Relaxed structures: AgScSnO4

In AgScSnO4, every Sc atom was replaced by Ga or In. Each began in the structure of AgScSnO4, and the atoms and the lattice relaxed within its symmetry.

AgScSnO4 (I-4), relaxed in r2SCAN (our DFT code):
{"group": "I-4", "cell": {"a": 5.212, "c": 9.248}, "sites": [["Ag", "2a", 0, 0, 0], ["O", "8g", 0.1737, 0.2611, 0.6206], ["Sc", "2b", 0, 0, 0.5], ["Sn", "2d", 0, 0.5, 0.75]]}

AgScSnO4 (I-4), relaxed in rVV10 (VASP):
{"group": "I-4", "cell": {"a": 5.2, "c": 9.496}, "sites": [["Ag", "2a", 0, 0, 0], ["O", "8g", 0.1798, 0.2572, 0.6217], ["Sc", "2b", 0, 0, 0.5], ["Sn", "2d", 0, 0.5, 0.75]]}

AgScSnO4 (I-4), relaxed in vdW-DF3-opt1 (Quantum ESPRESSO):
{"group": "I-4", "cell": {"a": 5.081, "c": 9.467}, "sites": [["Ag", "2a", 0, 0, 0], ["O", "8g", 0.1829, 0.2565, 0.6223], ["Sc", "2b", 0, 0, 0.5], ["Sn", "2d", 0, 0.5, 0.75]]}

AgScSnO4 (I-4), relaxed in r2SCAN+D3(BJ) (our DFT code):
{"group": "I-4", "cell": {"a": 5.166, "c": 9.259}, "sites": [["Ag", "2a", 0, 0, 0], ["O", "8g", 0.177, 0.2595, 0.6216], ["Sc", "2b", 0, 0, 0.5], ["Sn", "2d", 0, 0.5, 0.75]]}

AgGaSnO4 (I-4), relaxed in PBEsol (our DFT code):
{"group": "I-4", "cell": {"a": 5.102, "c": 8.658}, "sites": [["Ag", "2a", 0, 0, 0], ["Ga", "2b", 0, 0, 0.5], ["O", "8g", 0.1782, 0.2427, 0.6183], ["Sn", "2d", 0, 0.5, 0.75]]}

AgGaSnO4 (I-4), relaxed in rVV10 (VASP):
{"group": "I-4", "cell": {"a": 5.205, "c": 8.702}, "sites": [["Ag", "2a", 0, 0, 0], ["Ga", "2b", 0, 0, 0.5], ["O", "8g", 0.1799, 0.2407, 0.6199], ["Sn", "2d", 0, 0.5, 0.75]]}

AgGaSnO4 (I-4), relaxed in vdW-DF3-opt1 (Quantum ESPRESSO):
{"group": "I-4", "cell": {"a": 5.113, "c": 8.585}, "sites": [["Ag", "2a", 0, 0, 0], ["Ga", "2b", 0, 0, 0.5], ["O", "8g", 0.1819, 0.2396, 0.6202], ["Sn", "2d", 0, 0.5, 0.75]]}

AgGaSnO4 (I-4), relaxed in r2SCAN+D3(BJ) (our DFT code):
{"group": "I-4", "cell": {"a": 5.138, "c": 8.516}, "sites": [["Ag", "2a", 0, 0, 0], ["Ga", "2b", 0, 0, 0.5], ["O", "8g", 0.1743, 0.2417, 0.6191], ["Sn", "2d", 0, 0.5, 0.75]]}

AgGaSnO4 (I-4), relaxed in HSE06 (VASP):
{"group": "I-4", "cell": {"a": 5.18, "c": 8.687}, "sites": [["Ag", "2a", 0, 0, 0], ["Ga", "2b", 0, 0, 0.5], ["O", "8g", 0.1647, 0.2466, 0.617], ["Sn", "2d", 0, 0.5, 0.75]]}

AgInSnO4 (I-4), relaxed in PBEsol (our DFT code):
{"group": "I-4", "cell": {"a": 5.384, "c": 8.687}, "sites": [["Ag", "2a", 0, 0, 0], ["In", "2b", 0, 0, 0.5], ["O", "8g", 0.1894, 0.2679, 0.6211], ["Sn", "2d", 0, 0.5, 0.75]]}

AgInSnO4 (I-4), relaxed in rVV10 (VASP):
{"group": "I-4", "cell": {"a": 5.534, "c": 8.538}, "sites": [["Ag", "2a", 0, 0, 0], ["In", "2b", 0, 0, 0.5], ["O", "8g", 0.191, 0.2662, 0.6221], ["Sn", "2d", 0, 0.5, 0.75]]}

AgInSnO4 (I-4), relaxed in r2SCAN+D3(BJ) (our DFT code) (doubtful: it relaxed to a cell whose proportions differ from the given one's by over 8%):
{"group": "I-4", "cell": {"a": 5.596, "c": 7.824}, "sites": [["Ag", "2a", 0, 0, 0], ["In", "2b", 0, 0, 0.5], ["O", "8g", 0.1864, 0.2676, 0.62], ["Sn", "2d", 0, 0.5, 0.75]]}

AgInSnO4 (I-4), relaxed in HSE06 (VASP):
{"group": "I-4", "cell": {"a": 5.424, "c": 8.876}, "sites": [["Ag", "2a", 0, 0, 0], ["In", "2b", 0, 0, 0.5], ["O", "8g", 0.1761, 0.2692, 0.6209], ["Sn", "2d", 0, 0.5, 0.75]]}

AgGaSnO4 (I-4), held on the lattice of AgScSnO4, relaxed in r2SCAN (our DFT code):
{"group": "I-4", "cell": {"a": 5.211, "c": 9.248}, "sites": [["Ag", "2a", 0, 0, 0], ["Ga", "2b", 0, 0, 0.5], ["O", "8g", 0.1528, 0.2508, 0.6147], ["Sn", "2d", 0, 0.5, 0.75]]}

AgGaSnO4 (I-4), held on the lattice of AgScSnO4, relaxed in PBEsol (our DFT code):
{"group": "I-4", "cell": {"a": 5.112, "c": 9.401}, "sites": [["Ag", "2a", 0, 0, 0], ["Ga", "2b", 0, 0, 0.5], ["O", "8g", 0.162, 0.2504, 0.6149], ["Sn", "2d", 0, 0.5, 0.75]]}

AgGaSnO4 (I-4), held on the lattice of AgScSnO4, relaxed in rVV10 (VASP):
{"group": "I-4", "cell": {"a": 5.199, "c": 9.498}, "sites": [["Ag", "2a", 0, 0, 0], ["Ga", "2b", 0, 0, 0.5], ["O", "8g", 0.1649, 0.2485, 0.6162], ["Sn", "2d", 0, 0.5, 0.75]]}

AgGaSnO4 (I-4), held on the lattice of AgScSnO4, relaxed in vdW-DF3-opt1 (Quantum ESPRESSO):
{"group": "I-4", "cell": {"a": 5.082, "c": 9.465}, "sites": [["Ag", "2a", 0, 0, 0], ["Ga", "2b", 0, 0, 0.5], ["O", "8g", 0.1661, 0.2481, 0.6162], ["Sn", "2d", 0, 0.5, 0.75]]}

AgGaSnO4 (I-4), held on the lattice of AgScSnO4, relaxed in r2SCAN+D3(BJ) (our DFT code):
{"group": "I-4", "cell": {"a": 5.166, "c": 9.259}, "sites": [["Ag", "2a", 0, 0, 0], ["Ga", "2b", 0, 0, 0.5], ["O", "8g", 0.1561, 0.2498, 0.6153], ["Sn", "2d", 0, 0.5, 0.75]]}

AgGaSnO4 (I-4), held on the lattice of AgScSnO4, relaxed in HSE06 (VASP):
{"group": "I-4", "cell": {"a": 5.267, "c": 9.24}, "sites": [["Ag", "2a", 0, 0, 0], ["Ga", "2b", 0, 0, 0.5], ["O", "8g", 0.146, 0.2524, 0.6146], ["Sn", "2d", 0, 0.5, 0.75]]}
